Tetragonal Cd3Dy from first principles

This crystal was derived from Mg3Dy (Fm-3m) by replacing Mg by Cd.

How was it computed?
VASP relaxed the cell in PBEsol, with PBE PAW potentials (Cd, Dy), a 500 eV cutoff, Gaussian smearing of 0.1 eV. That geometry also served for r2SCAN (VASP) and v2-sregTM (VASP).

Computing times, on virtual CPUs of a shared AMD EPYC server
Method | k-points | One run
PBEsol (VASP) | 7×7×5 | 4 min on 16 CPUs
r2SCAN (VASP) | 7×7×5 | 28 min on 4 CPUs
v2-sregTM (VASP) | 7×7×5 | 41 min on 4 CPUs
One run is the wall time to compute the 8-atom cell from scratch, at fixed geometry with those k-points, plus any analysis of its bands, orbitals and charges, which differs between methods.

PBEsol: Without U the 4f levels lie too near the Fermi level. r2SCAN: Without U the 4f levels lie too near the Fermi level. v2-sregTM: Without U the 4f levels lie too near the Fermi level. v2-sregTM is a simplified and regularised form of Tao and Mo's meta-GGA. The density of states is a broadened average over interpolated bands, and can be 20% or more from the value at the Fermi level itself. Bulk Cd3Dy was computed with one antiparallel order, which can lower its symmetry. At its relaxed geometry under PBEsol, the parallel order ends within 15 meV per magnetic atom, so the true order is left open.

Where are the atoms?
The crystal is tetragonal, I4/mmm (No. 139), with a = 5.025 Å, c = 7.018 Å. Its sites are Cd 2b (0, 0, 1/2), 4d (0, 1/2, 1/4); Dy 2a (0, 0, 0).

What does the calculation predict?
Property | Method and value
Formation energy (eV/atom) | PBEsol gives −0.310
Volume per atom (Å³) | PBEsol gives 22.15
Density of states within 0.4 eV of E_F (states/eV per atom) | PBEsol gives 1.64, r2SCAN gives 1.25, v2-sregTM gives 0.93

It has no band gap in PBEsol, and the states at the Fermi level are mainly Dy f. OFR2 in the program VASP has no result, as it failed a test of convergence.

What is known of its stability?
The machine-learned potential SevenNet-l3i5 relaxes the crystal into a higher symmetry, or very nearly so.